Orthorhombic SrPt2Zn3 from first principles

This crystal was built from SrPt2Zn3 (P6/mmm; itself a constructed crystal) by relaxing it anew from a structure of space group Cmcm.

Method
Structure relaxed by r2SCAN in the program VASP. Relaxed separately: PBEsol (VASP) and the machine-learned potential PET-OMat-S.

Computing times, on virtual CPUs of a shared Intel Xeon server
Method | k-points | One run
r2SCAN (VASP) | 5×5×6 | not given
r2SCAN (GPAW) | 5×5×6 | 29 min on 8 CPUs
PBEsol (VASP) | 5×5×6 | not given
OFR2 (VASP) | 5×5×6 | not given
PET-OMat-S | n/a | under 1 s on 1 CPU
One run is the wall time to compute the 12-atom cell from scratch, at fixed geometry with those k-points, plus any analysis of its bands, orbitals and charges, which differs between methods.

The density of states is a broadened average over interpolated bands, and can be 20% or more from the value at the Fermi level itself.

Structure
The crystal is orthorhombic (Cmcm). Its primitive cell in POSCAR format:
SrPt2Zn3
1.0
4.9511 -4.1091 0
4.9511 4.1091 0
0 0 5.5937
Zn Sr Pt
6 2 4
Direct
0.4395 0.5605 0.25
0.5605 0.4395 0.75
0.4189 0.9592 0.25
0.5811 0.0408 0.75
0.9592 0.4189 0.75
0.0408 0.5811 0.25
0.8351 0.1649 0.25
0.1649 0.8351 0.75
0.286 0.286 0
0.714 0.714 0
0.714 0.714 0.5
0.286 0.286 0.5

Properties
Method | Formation energy (eV/atom) | Volume per atom (Å³) | Bulk modulus (GPa) | Density of states within 0.4 eV of E_F (states/eV per atom)
r2SCAN | −0.673 | 18.97 | n/a | 0.37
PBEsol | −0.584 | 18.58 | n/a | 0.39
PET-OMat-S | −0.623 | 19.50 | 83 | n/a

It has no band gap in r2SCAN.

Stability
At 0 K, PET-OMat-S finds no imaginary vibration at the zone centre.